HfNb3 (Fm-3m)

This crystal was derived from TiNb3 (Fm-3m) by replacing Ti by Hf.

How was it computed?
We optimised the atoms and lattice with plane-wave r2SCAN in our DFT code, keeping the symmetry. For comparison we relaxed it with PBEsol (our DFT code).

Computing times, on virtual CPUs of a shared AMD EPYC server
Method | k-points | One run
r2SCAN (our DFT code) | 9×9×9 | 19 s on 1 CPU
PBEsol (our DFT code) | 9×9×9 | 12 s on 1 CPU
OFR2 (VASP) | 9×9×9 | not given
TPSS (VASP) | 9×9×9 | not given
HSE06 (our DFT code) | 7×7×7 | 48 s on 2 CPUs
One run is the wall time to compute the 4-atom cell from scratch, at fixed geometry with those k-points, plus any analysis of its bands, orbitals and charges, which differs between methods.

The plasma energy is the unscreened one, from the bands' slopes on the Fermi surface, which was sampled on a fine grid of its own, and not on the k-mesh. It is not the plasmon's energy, which is shifted by transitions between bands. Among metals that have been measured, Drude fits to optical data mostly come within 10% of such values for simple and noble metals. They are up to about 40% lower for transition metals and their compounds, and lower still for strongly correlated ones. Spin-orbit coupling can matter with Hf: in tests on metals with 5d elements, it lowered the plasma energy by 5% typically and 17% at most. The product ρλ of resistivity and mean free path follows from the Fermi surface alone, which was sampled on a fine grid of its own, and not on the k-mesh. It assumes one mean free path λ for all electrons, and gives neither ρ nor λ by itself. The smaller it is, the less resistivity a thin film's or wire's surfaces add. As a guide to real films it is rough: among metals that have been measured, fits to resistivity against thickness match it for some, and are larger for most, at times tenfold. Spin-orbit coupling can matter with Hf: in tests on W and Pt, it raised ρλ by 10 to 25%.

Where are the atoms?
{"space_group": "Fm-3m (No. 225)", "abc_angstrom": [6.712, 6.712, 6.712], "angles": [90, 90, 90], "sites": [["Hf", "4a", 0, 0, 0], ["Nb", "4b", 0, 0, 0.5], ["Nb", "8c", 0.25, 0.25, 0.25]]}

What does the calculation predict?
Method | Formation energy (eV/atom) | Volume per atom (Å³) | Drude plasma energy (mean over directions), in eV | Resistivity times mean free path, ρλ (mean over directions), in 10⁻¹⁶ Ω m²
r2SCAN | 0.081 | 18.90 | 7.74 | 4.35
PBEsol | 0.070 | 18.32 | 7.88 | 4.22

It has no band gap in r2SCAN, and the states at the Fermi level are mainly Nb d and Hf d. It has none in HSE06 either.

What is known of its stability?
At 0 K, PBEsol finds an imaginary vibration in a supercell of 256 atoms, which may only come from too few k-points. In r2SCAN it is unstable against its elements.